Relaxed structures: CuMoO4

The amount of Cl in CuMoO4 was varied, by putting it in place of one O atom (next to 1 Cu and 2 Mo) in cells of 24 and 12 atoms. In each cell the atoms and the lattice relaxed.

Cl substituting for O (next to 1 Cu and 2 Mo) in CuMoO4 (P-1), 6.25% Cl, spin-polarized, not the ground state, relaxed in r2SCAN:
24
Lattice="-4.9105 4.1248 -0.7646 7.3367 5.8886 0.6483 4.0284 0.77 -5.4433" pbc="T T T"
O 0.566 5.238 -5.905
O 2.962 5.298 -5.038
Mo 2.086 3.808 -4.652
Mo 8.974 4.996 -4.589
O 8.043 8.367 -4.644
O 5.183 8.231 -4.373
Cu -0.421 5.762 -3.855
O 3.093 2.76 -3.703
Cu 6.73 7.362 -3.704
Cl 5.985 3.437 -3.382
O 0.827 4.357 -3.395
O 8.019 5.904 -3.342
O -1.473 4.9 -2.36
O 5.728 6.504 -2.307
Cu -0.12 3.451 -1.963
O 3.404 8.066 -1.978
Cu 7.021 5.212 -1.735
O 1.433 2.652 -1.125
Mo 4.449 7.037 -1.054
O -1.447 2.409 -1.038
Mo -2.379 5.732 -1.04
O -0.84 7.065 -0.812
O 3.57 5.575 -0.666
O 6.062 5.277 -0.053

Cl substituting for O (next to 1 Cu and 2 Mo) in CuMoO4 (P-1), 6.25% Cl, spin-polarized, not the ground state, relaxed in PBEsol:
24
Lattice="-4.8769 4.0956 -0.7102 7.313 5.8812 0.6173 4.0525 0.7525 -5.4526" pbc="T T T"
O 0.648 5.126 -5.893
O 3 5.294 -5.029
Mo 8.945 5.011 -4.657
Mo 2.094 3.809 -4.636
O 8.083 8.313 -4.639
O 5.211 8.227 -4.392
O 3.113 2.795 -3.653
Cu -0.373 5.804 -3.734
Cu 6.729 7.353 -3.716
Cl 5.983 3.389 -3.443
O 0.848 4.358 -3.363
O 7.989 5.869 -3.373
O -1.423 4.843 -2.339
O 5.735 6.479 -2.329
O 3.416 7.999 -1.955
Cu -0.097 3.41 -1.949
Cu 7.02 5.176 -1.762
O 1.423 2.593 -1.149
O -1.42 2.391 -0.996
Mo -2.333 5.662 -1.001
Mo 4.485 6.987 -1.032
O -0.842 7.026 -0.783
O 3.586 5.522 -0.627
O 6.046 5.316 -0.095

Cl substituting for O (next to 1 Cu and 2 Mo) in CuMoO4 (P-1), 12.5% Cl, spin-polarized, not the ground state, relaxed in r2SCAN:
12
Lattice="5.1806 0.417 -0.3878 0.6585 5.0572 -0.1134 0.5519 0.0546 5.9808" pbc="T T T"
O 3.747 0.417 0.459
Cl 1.252 2.484 0.541
Mo 3.286 4.141 0.739
Cu 5.262 1.596 1.68
O 4.155 3.129 1.888
O 2.101 4.879 1.891
O 4.519 0.738 3.461
O 2.129 2.306 3.604
Cu 1.515 4.12 3.78
Mo 3.292 1.433 4.584
O 2.875 5.049 4.978
O 4.215 2.88 5.272

Cl substituting for O (next to 1 Cu and 2 Mo) in CuMoO4 (P-1), 12.5% Cl, spin-polarized, not the ground state, relaxed in PBEsol:
12
Lattice="5.153 0.4234 -0.3736 0.6647 5.0343 -0.0884 0.5653 0.0835 6.0109" pbc="T T T"
O 3.711 0.449 0.463
Cl 1.269 2.478 0.557
Mo 3.25 4.126 0.753
Cu 5.192 1.566 1.65
O 4.127 3.099 1.885
O 2.074 4.854 1.932
O 4.518 0.746 3.526
O 2.157 2.348 3.671
Cu 1.578 4.157 3.829
Mo 3.315 1.462 4.656
O 2.867 5.049 5.057
O 4.24 2.913 5.316
